Crystal record: MgTaPdAu (P4mm)

This crystal was built from MgTaPt2 (P4/mmm) by making a 1 + 1 superlattice of Pt and Au (001) planes, then replacing Pt by Pd.

Method
r2SCAN: meta-GGA DFT (VASP), gave the structure
HSE06: hybrid DFT (VASP), at the r2SCAN geometry
RPA@r2SCAN: random-phase approximation (VASP), at the r2SCAN geometry
PET-OMat-S: machine-learned potential, relaxed for itself

Computing times, on virtual CPUs of a shared Intel Xeon server
Method | k-points | One run
r2SCAN (VASP) | 12×12×5 | not given
r2SCAN (GPAW) | 12×12×5 | 4.9 min on 8 CPUs
r2SCAN+rVV10 (VASP) | 12×12×5 | not given
SCAN+rVV10 (VASP) | 12×12×5 | not given
HSE06 (VASP) | 10×10×4 | not given
RPA@r2SCAN (VASP) | n/a | not given
PET-OMat-S | n/a | under 1 s on 1 CPU
PBEsol+DMFT (w2dynamics) | 18×18×8 | not given
One run is the wall time to compute the 4-atom cell from scratch, at fixed geometry with those k-points, plus any analysis of its bands, orbitals and charges, which differs between methods. HSE06 (VASP) takes its exact exchange from every second k-point along each axis. The RPA's time for a cell covers about twenty starts of its program, on the primitive cell and several k-meshes, which count as one run. DMFT's k-points and times are for primitive cells, which can have fewer atoms, and one run covers its bands and all the iterations of its loop.

The RPA's numerical error is about 5 meV per atom in a crystal with a clear gap and 15 in one without, or at times three times that, so it doesn't resolve smaller differences. The Fermi velocity is from interpolated bands, which at times puts it 10 to 20% too low. HSE06 tends to make a metal's bands too wide and its moments too large, so a GGA is often nearer to measurement. The density of states is a broadened average over interpolated bands, and can be 20% or more from the value at the Fermi level itself.

Properties
Property | Method and value
Formation energy (eV/atom) | r2SCAN gives −0.367, RPA@r2SCAN gives −0.347, PET-OMat-S gives −0.380
Volume per atom (Å³) | r2SCAN gives 16.57, PET-OMat-S gives 16.94
Bulk modulus (GPa) | PET-OMat-S gives 123
Density of states at E_F (states/eV per atom) | r2SCAN gives 0.60, HSE06 gives 0.46
Mean Fermi velocity (10⁵ m/s) | r2SCAN gives 5.4, HSE06 gives 6.9

It has no band gap in r2SCAN, and the states at the Fermi level are mainly Ta d and Pd d. It has none in HSE06 either. The force field EAM has no result, as it relaxes the parent to another structure. Dynamical mean-field theory (PBEsol+DMFT in w2dynamics; U = 5.1 eV and J = 0.7 eV on Pd d) describes the paramagnet at 600 K. Such results depend on U and J. The paramagnet is a Fermi liquid. It has a mass enhancement of 1.0 and no large unscreened d moment.

Stability
At 0 K, PET-OMat-S finds no imaginary vibration in a supercell of 64 atoms.

Structure
The crystal is tetragonal (P4mm). Its primitive cell in extended XYZ format, in Å:
4
Lattice="2.9373 0 0 0 -2.9373 0 0 0 -7.6819" pbc="T T T"
Mg 0 0 -0.065
Ta 0 0 -3.777
Au 1.469 -1.469 -5.801
Pd 1.469 -1.469 -1.88